Relaxed structures: Pt2Si

One point defect at a time was put into Pt2Si: Si vacancy; Pt vacancy; Si interstitial. The perfect cell has 24 atoms. Its lattice was held, and the atoms relaxed.

A neutral Si interstitial in Pt2Si (I4/mmm), 24-atom cell, relaxed in PBEsol (VASP):
{"group": "I4/mmm", "cell": {"a": 7.86, "c": 11.887}, "sites": [["Pt", "16n", 0, 0.2504, 0.3704], ["Pt", "16n", 0, 0.2517, 0.1226], ["Si", "2a", 0, 0, 0], ["Si", "4d", 0, 0.5, 0.25], ["Si", "4e", 0, 0, 0.2519], ["Si", "8h", 0.2374, 0.2374, 0.5]]}
